Relaxed structures: AgBC4N4

The amount of Zn in AgBC4N4 was varied, by putting it in place of one Ag atom in cells of 70 and 40 atoms. In each cell the atoms and the lattice relaxed.

Zn substituting for Ag in AgBC4N4 (P-43m), 14.3% Zn, spin-polarized, relaxed in r2SCAN:
{"group": "R3", "cell": {"a": 21.277, "c": 9.862}, "sites": [["Ag", "9b", 0.0496, 0.8109, 0.656], ["Ag", "9b", 0.1443, 0.4257, 0.0123], ["B", "3a", 0, 0, 0.4768], ["B", "9b", 0.0509, 0.8134, 0.1609], ["B", "9b", 0.1501, 0.4404, 0.5135], ["C", "3a", 0, 0, 0.3172], ["C", "9b", 0.0183, 0.2598, 0.9018], ["C", "9b", 0.0188, 0.6008, 0.8772], ["C", "9b", 0.0188, 0.941, 0.5309], ["C", "9b", 0.0484, 0.8143, 0.0005], ["C", "9b", 0.1095, 0.5534, 0.881], ["C", "9b", 0.1495, 0.4399, 0.353], ["C", "9b", 0.1497, 0.0285, 0.8974], ["C", "9b", 0.1567, 0.6912, 0.8859], ["C", "9b", 0.165, 0.3785, 0.5657], ["N", "3a", 0, 0, 0.1994], ["N", "9b", 0.0185, 0.4151, 0.6092], ["N", "9b", 0.0325, 0.898, 0.5687], ["N", "9b", 0.0461, 0.8149, 0.8839], ["N", "9b", 0.0553, 0.2136, 0.2536], ["N", "9b", 0.0763, 0.7061, 0.2478], ["N", "9b", 0.0936, 0.0178, 0.9348], ["N", "9b", 0.1484, 0.4377, 0.2364], ["N", "9b", 0.1572, 0.8234, 0.6017], ["N", "9b", 0.2008, 0.7461, 0.9284], ["Zn", "3a", 0, 0, 0.0046]]}

Zn substituting for Ag in AgBC4N4 (P-43m), 14.3% Zn, spin-polarized, relaxed in PBEsol:
{"group": "R3", "cell": {"a": 21.126, "c": 9.774}, "sites": [["Ag", "9b", 0.0501, 0.8115, 0.6589], ["Ag", "9b", 0.1439, 0.4264, 0.0082], ["B", "3a", 0, 0, 0.4803], ["B", "9b", 0.0504, 0.8119, 0.1634], ["B", "9b", 0.1491, 0.439, 0.5103], ["C", "3a", 0, 0, 0.3194], ["C", "9b", 0.0176, 0.6014, 0.8814], ["C", "9b", 0.018, 0.2613, 0.8984], ["C", "9b", 0.0182, 0.9403, 0.5354], ["C", "9b", 0.0491, 0.8128, 0.0017], ["C", "9b", 0.1091, 0.554, 0.8842], ["C", "9b", 0.1487, 0.4384, 0.3486], ["C", "9b", 0.1507, 0.0289, 0.895], ["C", "9b", 0.1562, 0.6926, 0.8867], ["C", "9b", 0.1637, 0.3764, 0.5625], ["N", "3a", 0, 0, 0.1997], ["N", "9b", 0.003, 0.5108, 0.2652], ["N", "9b", 0.0158, 0.4121, 0.6058], ["N", "9b", 0.0314, 0.8965, 0.5751], ["N", "9b", 0.0478, 0.8136, 0.8833], ["N", "9b", 0.0554, 0.2135, 0.2571], ["N", "9b", 0.0757, 0.7037, 0.253], ["N", "9b", 0.0939, 0.0181, 0.9331], ["N", "9b", 0.1476, 0.4357, 0.2302], ["N", "9b", 0.2011, 0.7486, 0.9281], ["Zn", "3a", 0, 0, 0.0043]]}

Zn substituting for Ag in AgBC4N4 (P-43m), 14.3% Zn, spin-polarized, relaxed in r2SCAN+rVV10:
{"group": "R3", "cell": {"a": 21.145, "c": 9.826}, "sites": [["Ag", "9b", 0.0487, 0.8093, 0.654], ["Ag", "9b", 0.1471, 0.4266, 0.0154], ["B", "3a", 0, 0, 0.4788], ["B", "9b", 0.0528, 0.8156, 0.1578], ["B", "9b", 0.1488, 0.44, 0.5154], ["C", "3a", 0, 0, 0.3189], ["C", "9b", 0.0185, 0.5994, 0.8721], ["C", "9b", 0.0208, 0.2611, 0.9024], ["C", "9b", 0.0213, 0.9424, 0.532], ["C", "9b", 0.0476, 0.8158, 0.9973], ["C", "9b", 0.1083, 0.55, 0.8765], ["C", "9b", 0.1488, 0.439, 0.3547], ["C", "9b", 0.1498, 0.0278, 0.8988], ["C", "9b", 0.1574, 0.6883, 0.8872], ["C", "9b", 0.1636, 0.3781, 0.5706], ["N", "3a", 0, 0, 0.2008], ["N", "9b", 0.0176, 0.4186, 0.6092], ["N", "9b", 0.0368, 0.9, 0.5679], ["N", "9b", 0.0427, 0.8155, 0.8806], ["N", "9b", 0.053, 0.2154, 0.2494], ["N", "9b", 0.0772, 0.7064, 0.2415], ["N", "9b", 0.0934, 0.0172, 0.9364], ["N", "9b", 0.1483, 0.4369, 0.2376], ["N", "9b", 0.1579, 0.8236, 0.6089], ["N", "9b", 0.2021, 0.7425, 0.9329], ["Zn", "3a", 0, 0, 0.0061]]}

Zn substituting for Ag in AgBC4N4 (P-43m), 14.3% Zn, spin-polarized, relaxed in HSE06:
{"group": "R3", "cell": {"a": 21.437, "c": 9.93}, "sites": [["Ag", "9b", 0.0495, 0.8111, 0.6565], ["Ag", "9b", 0.1424, 0.4255, 0.0114], ["B", "3a", 0, 0, 0.4752], ["B", "9b", 0.0496, 0.8124, 0.1618], ["B", "9b", 0.1509, 0.4408, 0.5132], ["C", "3a", 0, 0, 0.3162], ["C", "9b", 0.0168, 0.2587, 0.9014], ["C", "9b", 0.0175, 0.9407, 0.5296], ["C", "9b", 0.0197, 0.6021, 0.8782], ["C", "9b", 0.0481, 0.8135, 0.0024], ["C", "9b", 0.1102, 0.5557, 0.8824], ["C", "9b", 0.1498, 0.0289, 0.897], ["C", "9b", 0.1498, 0.4401, 0.3538], ["C", "9b", 0.1565, 0.6924, 0.885], ["C", "9b", 0.1654, 0.3788, 0.5639], ["N", "3a", 0, 0, 0.1997], ["N", "9b", 0.0197, 0.4134, 0.6078], ["N", "9b", 0.03, 0.8979, 0.569], ["N", "9b", 0.0469, 0.8142, 0.887], ["N", "9b", 0.0575, 0.2128, 0.2552], ["N", "9b", 0.0752, 0.7065, 0.2484], ["N", "9b", 0.0943, 0.0182, 0.9344], ["N", "9b", 0.148, 0.4375, 0.2385], ["N", "9b", 0.1579, 0.824, 0.5985], ["N", "9b", 0.1999, 0.7469, 0.9264], ["Zn", "3a", 0, 0, 0.0036]]}

Zn substituting for Ag in AgBC4N4 (P-43m), 25% Zn, spin-polarized, relaxed in r2SCAN:
{"group": "I-43m", "cell": {"a": 11.313}, "sites": [["Ag", "6b", 0, 0, 0.5], ["B", "8c", 0.2393, 0.2393, 0.2393], ["C", "8c", 0.1587, 0.1587, 0.1587], ["C", "24g", 0.1605, 0.3213, 0.3213], ["N", "8c", 0.0995, 0.0995, 0.0995], ["N", "24g", 0.1061, 0.3822, 0.3822], ["Zn", "2a", 0, 0, 0]]}

Zn substituting for Ag in AgBC4N4 (P-43m), 25% Zn, spin-polarized, relaxed in PBEsol:
{"group": "I-43m", "cell": {"a": 11.229}, "sites": [["Ag", "6b", 0, 0, 0.5], ["B", "8c", 0.2408, 0.2408, 0.2408], ["C", "8c", 0.1597, 0.1597, 0.1597], ["C", "24g", 0.1615, 0.3232, 0.3232], ["N", "8c", 0.0998, 0.0998, 0.0998], ["N", "24g", 0.1063, 0.3849, 0.3849], ["Zn", "2a", 0, 0, 0]]}

Zn substituting for Ag in AgBC4N4 (P-43m), 25% Zn, spin-polarized, relaxed in r2SCAN+rVV10:
{"group": "I-43m", "cell": {"a": 11.266}, "sites": [["Ag", "6b", 0, 0, 0.5], ["B", "8c", 0.2397, 0.2397, 0.2397], ["C", "8c", 0.1589, 0.1589, 0.1589], ["C", "24g", 0.1606, 0.3218, 0.3218], ["N", "8c", 0.0995, 0.0995, 0.0995], ["N", "24g", 0.1058, 0.3829, 0.3829], ["Zn", "2a", 0, 0, 0]]}
